Tetragonal FeZn2F6 from first principles

The starting structure is that of Li2CrF6 (P21/c), with Cr replaced by Fe, and Li replaced by Zn.

VASP relaxed the atoms and the lattice in PBE+U, with PBE PAW potentials (F, Fe_pv, Zn), a 520 eV cutoff, Gaussian smearing of 0.05 eV, U = 5.3 eV on Fe d and 5×5×5 k-points along the computed cell's own vectors. r2SCAN was run once at that geometry, with no U, from the same starting spins. The spins are collinear and spin–orbit coupling is left out, so no moment has an orbital part. An atom's moment is the part within a sphere round it, so the atoms' moments needn't add up to the cell's. In a test, such moments on V to Ni lay typically 0.2 to 0.4 μB from measured ordered moments. In a test, a search of spin orders like the one below ended with antiparallel spins for three in four known antiferromagnets, and with parallel ones for seven in eight ferromagnets.

Computing times, on virtual CPUs of a shared Intel Xeon server
Method | k-points | Work | Runs | Total CPU time
PBE+U (VASP) | 5×5×5 | 1 cell of 18 atoms, relaxed | 3 | 62 min
r2SCAN (VASP) | 5×5×5 | 1 cell of 18 atoms, fixed geometry | 1 | 65 min
A total includes any relaxation, mostly from another method's geometry, and further runs for band edges, spin states, other properties or references, whose cells and meshes can differ.

The PBE+U formation energy is against the pure elements, each relaxed by the same method but with no U on Fe. It includes the fitted corrections of Wang et al. (2021) that the Materials Project uses: −0.462 eV for each F and −2.256 eV for each Fe. In a test on known compounds, such values lay typically 0.05 eV per atom from measured enthalpies, and over 0.18 in one case of ten. It doesn't show whether the crystal is stable against other compounds.

Net spin moment of the 18-atom cell: PBE+U gives 8.00 μB, r2SCAN gives 8.00 μB
Formation energy: PBE+U gives −2.604 eV/atom
Volume: PBE+U gives 12.40 Å³ per atom

In PBE+U the state given has parallel spins, and a gap at the computed k-points. Its spins started with sizes of 5 μB on Fe. The crystal was first relaxed from a start with parallel spins, and one other pattern of signs was then tried at that geometry. The first state is the one given. The other had antiparallel spins that cancel, and lay within 1 meV per atom of Fe of it, above or below. So small a difference leaves the true order open. The relaxation kept the symmetry of the atoms and their starting spins. Any distortions of under 0.02 Å were then averaged out. The crystal started in the space group P21/c and ended in P42/mnm.

The crystal is tetragonal (P42/mnm). Its 18-atom cell in extended XYZ format, in Å:
18
Lattice="4.7942 0 -0.0198 0 4.7942 0 -4.7541 0 9.7298" pbc="T T T"
F 3.85 3.843 1.63
F -1.433 1.446 3.215
F 0.959 0.939 4.851
F 1.458 3.336 -0.006
F -0.919 3.855 4.859
F 3.336 1.458 -0.014
F -1.419 1.446 6.507
F -0.918 3.843 8.068
F 1.459 3.348 3.203
F 0.958 0.951 1.642
F 1.473 3.348 6.495
F -3.81 0.951 8.08
Fe 0 0 0
Fe -2.377 2.397 4.865
Zn -2.364 2.397 8.096
Zn 0.013 0 3.231
Zn 2.404 2.397 1.614
Zn 0.027 0 6.479

Spin moments in μB, in the same order of atoms:
PBE+U: 0.02 0.02 0.02 0.02 0.02 0.02 0.02 0.02 0.02 0.02 0.02 0.02 3.79 3.79 0.00 0.00 0.00 0.00
r2SCAN: 0.03 0.03 0.04 0.04 0.04 0.04 0.03 0.03 0.03 0.03 0.03 0.03 3.71 3.71 0.00 0.00 0.00 0.00